Relaxed structures: InTe

One point defect at a time was put into InTe: Te vacancy; Te-on-In antisite; O interstitial. The perfect cell has 32 atoms. Its lattice was held, and the atoms relaxed.

A neutral Te vacancy in InTe (P63/mmc), 32-atom cell, relaxed in PBE+D3(BJ) (VASP):
{"group": "P3m1", "cell": {"a": 8.625, "c": 17.581}, "sites": [["In", "1a", 0, 0, 0.1708], ["In", "1a", 0, 0, 0.3292], ["In", "1c", "2/3", "1/3", 0.6639], ["In", "1c", "2/3", "1/3", 0.8219], ["In", "3d", 0.0001, 0.5, 0.3329], ["In", "3d", 0.1433, 0.2867, 0.6656], ["In", "3d", 0.1603, 0.3206, 0.8272], ["In", "3d", 0.5001, 0.0003, 0.1739], ["Te", "1a", 0, 0, 0.9171], ["Te", "1c", "2/3", "1/3", 0.0931], ["Te", "1c", "2/3", "1/3", 0.4123], ["Te", "3d", 0.0085, 0.5042, 0.593], ["Te", "3d", 0.1648, 0.3296, 0.4121], ["Te", "3d", 0.1679, 0.3357, 0.093], ["Te", "3d", 0.5005, 0.001, 0.9026]]}

A neutral Te-on-In antisite in InTe (P63/mmc), 32-atom cell, relaxed in PBE+D3(BJ) (VASP):
32
Lattice="8.6254 0 0 -4.3127 7.4698 0 0 0 17.5812" pbc="T T T"
Te 2.13 1.258 1.503
Te 4.304 4.982 1.537
Te 6.472 1.258 1.717
Te -0.012 4.967 1.717
In 0.05 2.458 3.036
In 4.233 2.509 2.994
In 2.21 6.191 3.041
In -2.215 6.28 2.994
Te 0.618 2.131 5.794
In 3.896 2.565 5.779
In 2.135 6.235 5.801
In -2.432 6.544 5.779
Te 6.447 1.378 6.913
Te -0.129 4.928 6.913
Te 4.243 5.017 7.254
Te 3.547 0.439 7.77
Te -0.057 2.52 10.319
Te 2.041 6.289 10.331
Te 4.228 2.594 10.464
Te -2.291 6.241 10.464
In 2.059 1.298 11.803
In 6.42 1.289 11.764
In -0.065 4.996 11.764
In 4.134 5.08 11.869
In 2.07 1.292 14.585
In 6.413 1.278 14.558
In -0.059 5.008 14.558
In 4.19 5.048 14.651
Te -0.082 2.534 15.994
Te 4.252 2.516 15.97
Te -2.212 6.26 15.97
Te 2.03 6.295 16.043

A neutral O interstitial in InTe (P63/mmc), 32-atom cell, relaxed in PBE+D3(BJ) (VASP):
33
Lattice="8.6254 0 0 -4.3127 7.4698 0 0 0 17.5812" pbc="T T T"
Te 4.286 4.995 1.538
Te 2.112 1.27 1.58
Te 6.399 1.294 1.581
Te -0.078 5.016 1.581
In 2.124 6.243 2.928
In -0.049 2.518 2.961
In 4.24 2.534 2.996
In -2.231 6.266 2.996
In -0.087 2.54 5.738
In 2.11 6.252 5.708
In 4.277 2.56 5.785
In -2.235 6.22 5.785
Te 6.409 1.253 7.144
Te -0.038 5.028 7.144
Te 2.079 1.29 7.155
Te 4.225 5.03 7.206
Te 0.46 2.224 9.74
Te 4.564 2.462 10.337
Te -2.007 6.021 10.337
Te 2.172 6.216 10.516
In 2.331 1.144 11.523
O -0.522 2.791 11.518
In 4.381 4.941 11.752
In 6.565 1.309 11.949
In -0.007 4.864 11.949
In 2.142 1.253 14.35
In 4.374 4.945 14.539
In 6.509 1.216 14.717
In 0.045 4.96 14.717
Te 4.247 2.45 15.927
Te -2.154 6.302 15.927
Te 0.106 2.429 16.014
Te 2.252 6.17 16.045
